Relaxed structures: LuNiP

Films of LuNiP with (110) faces were cut to different thicknesses. Each has the bulk's composition, and bare surfaces. The in-plane lattice was held at the bulk's, and all atoms relaxed.

The (110) surface of LuNiP (F-43m), 4.1 Å film, relaxed in PBEsol (VASP):
6
Lattice="5.7918 0 0 0 4.0955 0 0 0 15.0474" pbc="T T F"
Lu 0.072 2.048 6.289
Ni 4.151 0 6.634
P 3.017 2.048 6.786
P 0.121 0 8.262
Ni 1.255 2.048 8.413
Lu 2.968 0 8.759

The (110) surface of LuNiP (F-43m), 6.1 Å film, relaxed in PBEsol (VASP):
9
Lattice="5.7918 0 0 0 4.0955 0 0 0 17.0948" pbc="T T F"
Lu 0.111 2.048 6.356
Ni 4.274 0 6.598
P 3.065 2.048 6.562
Lu 2.772 0 8.547
P 5.723 0 8.547
Ni 1.219 2.048 8.547
Ni 4.274 0 10.497
P 3.065 2.048 10.533
Lu 0.111 2.048 10.738

The (110) surface of LuNiP (F-43m), 6.1 Å film, relaxed in PBE (CP2K):
9
Lattice="5.8734 0 0 0 4.1531 0 0 0 17.0948" pbc="T T F"
Lu 0.129 2.077 6.33
P 3.081 2.077 6.517
Ni 4.348 0 6.572
Lu 2.807 0 8.547
P 5.799 0 8.547
Ni 1.241 2.077 8.547
Ni 4.348 0 10.523
P 3.081 2.077 10.578
Lu 0.129 2.077 10.765

The (110) surface of LuNiP (F-43m), 8.2 Å film, relaxed in PBEsol (VASP):
12
Lattice="5.7918 0 0 0 4.0955 0 0 0 19.1422" pbc="T T F"
Lu 0.053 2.048 6.23
Ni 4.254 0 6.63
P 3.053 2.048 6.671
P 0.04 0 8.299
Ni 1.321 2.048 8.307
Lu 2.863 0 8.695
Lu 5.759 2.048 10.447
Ni 4.217 0 10.836
P 2.936 2.048 10.843
P 0.157 0 12.471
Ni 1.358 2.048 12.513
Lu 2.949 0 12.912

The (110) surface of LuNiP (F-43m), 10.2 Å film, relaxed in PBEsol (VASP):
15
Lattice="5.7918 0 0 0 4.0955 0 0 0 21.1896" pbc="T T F"
Lu 0.126 2.048 6.355
Ni 4.319 0 6.619
P 3.044 2.048 6.607
P 5.772 0 8.459
Ni 1.33 2.048 8.51
Lu 2.841 0 8.57
Ni 4.32 0 10.595
P 2.853 2.048 10.595
Lu 5.746 2.048 10.595
Lu 2.841 0 12.62
P 5.772 0 12.73
Ni 1.33 2.048 12.679
Ni 4.319 0 14.57
P 3.044 2.048 14.583
Lu 0.126 2.048 14.835
